Monoclinic AgAuIn3 from first principles

This crystal was modelled from Pd2In3 (P-3m1) by making a 1 + 1 superlattice of Pd and Au (11-20) planes, then replacing Pd by Ag.

Structure relaxed by r2SCAN in the program VASP. Relaxed separately: PBEsol (GPAW) and the machine-learned potential MACE-MPA-0.

Computing times, on virtual CPUs of a shared AMD EPYC server
Method | k-points | One run
r2SCAN (VASP) | 7×6×4 | not given
PBEsol (GPAW) | 7×6×4 | 2.5 min on 8 CPUs
MACE-MPA-0 | n/a | 1 s on 1 CPU
One run is the wall time to compute the 10-atom cell from scratch, at fixed geometry with those k-points, plus any analysis of its bands, orbitals and charges, which differs between methods.

The density of states is a broadened average over interpolated bands, and can be 20% or more from the value at the Fermi level itself.

data_AgAuIn3
_symmetry_space_group_name_H-M 'P2/m'
_symmetry_Int_Tables_number 10
_cell_length_a 6.177
_cell_length_b 4.605
_cell_length_c 8.125
_cell_angle_alpha 90
_cell_angle_beta 92.24
_cell_angle_gamma 90
loop_
_atom_site_label
_atom_site_fract_x
_atom_site_fract_y
_atom_site_fract_z
Au1 0.2095 0 0.3257
Ag1 0.8292 0.5 0.1652
In1 0 0 0
In2 0 0.5 0.5
In3 0.3276 0 0.6635
In4 0.3607 0.5 0.1643

Method | Formation energy (eV/atom) | Volume per atom (Å³) | Bulk modulus (GPa) | Density of states at E_F (states/eV per atom)
r2SCAN | −0.105 | 23.09 | n/a | 0.38
PBEsol | −0.091 | 22.31 | n/a | 0.40
MACE-MPA-0 | −0.090 | 23.85 | 45 | n/a

It has no band gap in r2SCAN.

At 0 K, MACE-MPA-0 finds a vibration that is very soft or unstable.